Relaxed structures: Mo3Mg

Superlattices of Mo3Mg and Mo3Cd were built with (001) interfaces. Each has n planes of Mg and then n of Cd, and n was varied. Each stands free: its atoms and lattice relaxed, so the two kinds of layer share one in-plane lattice. The two pure crystals are given unstrained, in the same structure.

Mo3Mg (Pm-3n), relaxed in r2SCAN+D3(BJ)-ATM+SOC:
{"group": "Pm-3n", "cell": {"a": 5.002}, "sites": [["Mg", "2a", 0, 0, 0], ["Mo", "6c", 0, 0.5, 0.25]]}

Mo6MgCd (Pm-3), 1 + 1 superlattice, relaxed in PBEsol:
{"group": "Pm-3", "cell": {"a": 5.012}, "sites": [["Cd", "1a", 0, 0, 0], ["Mg", "1b", 0.5, 0.5, 0.5], ["Mo", "6f", 0, 0.5, 0.2588]]}

Mo6MgCd (Pm-3), 1 + 1 superlattice, relaxed in r2SCAN+D3(BJ)-ATM+SOC:
{"group": "Pm-3", "cell": {"a": 5.031}, "sites": [["Cd", "1a", 0, 0, 0], ["Mg", "1b", 0.5, 0.5, 0.5], ["Mo", "6f", 0, 0.5, 0.2603]]}

Mo6MgCd (Pm-3), 1 + 1 superlattice, relaxed in HSE06:
{"group": "Pm-3", "cell": {"a": 5.02}, "sites": [["Cd", "1a", 0, 0, 0], ["Mg", "1b", 0.5, 0.5, 0.5], ["Mo", "6f", 0, 0.5, 0.2614]]}

Mo6MgCd (P-4m2), 2 + 2 superlattice, relaxed in PBEsol:
{"group": "P-4m2", "cell": {"a": 5.002, "c": 10.067}, "sites": [["Cd", "2g", 0, 0.5, 0.1267], ["Mg", "2g", 0, 0.5, 0.624], ["Mo", "1b", 0.5, 0.5, 0], ["Mo", "1c", 0.5, 0.5, 0.5], ["Mo", "2f", 0.5, 0.5, 0.2546], ["Mo", "4j", 0, 0.248, 0.377], ["Mo", "4j", 0, 0.2574, 0.873]]}

Mo6MgCd (P-4m2), 2 + 2 superlattice, relaxed in r2SCAN+D3(BJ)-ATM+SOC:
{"group": "P-4m2", "cell": {"a": 5.021, "c": 10.106}, "sites": [["Cd", "2g", 0, 0.5, 0.1268], ["Mg", "2g", 0, 0.5, 0.6239], ["Mo", "1b", 0.5, 0.5, 0], ["Mo", "1c", 0.5, 0.5, 0.5], ["Mo", "2f", 0.5, 0.5, 0.2548], ["Mo", "4j", 0, 0.2476, 0.3772], ["Mo", "4j", 0, 0.2582, 0.8729]]}

Mo6MgCd (P-4m2), 2 + 2 superlattice, relaxed in HSE06:
{"group": "P-4m2", "cell": {"a": 5.006, "c": 10.097}, "sites": [["Cd", "2g", 0, 0.5, 0.1274], ["Mg", "2g", 0, 0.5, 0.6237], ["Mo", "1b", 0.5, 0.5, 0], ["Mo", "1c", 0.5, 0.5, 0.5], ["Mo", "2f", 0.5, 0.5, 0.2553], ["Mo", "4j", 0, 0.2469, 0.3776], ["Mo", "4j", 0, 0.2606, 0.8727]]}

Mo3Cd (Pm-3n), relaxed in r2SCAN+D3(BJ)-ATM+SOC:
{"group": "Pm-3n", "cell": {"a": 5.054}, "sites": [["Cd", "2a", 0, 0, 0], ["Mo", "6c", 0, 0.5, 0.25]]}
